GeSc2SeTe2S (Imm2)

GeSc2SeTe2S was derived from GeSb2SeTe3 (Imm2; itself made from GeSb2Te4 by substitution) by replacing Sb by Sc, then replacing 33.3% of the Te by S in an ordered pattern.

The geometry is from PBEsol (GPAW, 450 eV cutoff) under symmetry constraints. Values from the machine-learned potential PET-OMAD-S follow a separate relaxation.

Computing times, on virtual CPUs of a shared server
Method | k-points | One run
PBEsol (GPAW) | 6×6×6 | 4.6 min on 2 CPUs
PET-OMAD-S | n/a | under 1 s on 1 CPU
One run is the wall time to compute the 7-atom cell from scratch, at fixed geometry with those k-points, plus any analysis of its bands, orbitals and charges, which differs between methods.

A machine-learned potential finds that this structure, once disturbed, distorts and gains at least 25 meV per atom. The formation energy's elemental references include the S8 molecule.

The crystal is orthorhombic (Imm2). Its primitive cell in fractional coordinates:
a, b, c = 6.904, 6.904, 6.904 Å; α, β, γ = 132.73°, 132.84°, 68.99°
Ge 0.9973 0.9973 0
Se 0.5137 0.0137 0.5
Sc 0.4987 0.4987 0
Sc 0.7581 0.2581 0.5
S 0.9841 0.4841 0.5
Te 0.2524 0.2524 0
Te 0.7456 0.7456 0

Ge has 2 S at 2.77, 2 Se at 2.77 and 2 Te at 2.86 to 2.90 Å.

At 0 K, PET-OMAD-S finds it unstable, with imaginary vibration at the zone centre (down to 114i cm⁻¹).

Method | Formation energy (eV/atom) | Volume per atom (Å³)
PBEsol | −1.011 | 24.86
PET-OMAD-S | −1.007 | 24.95

It has no band gap in PBEsol.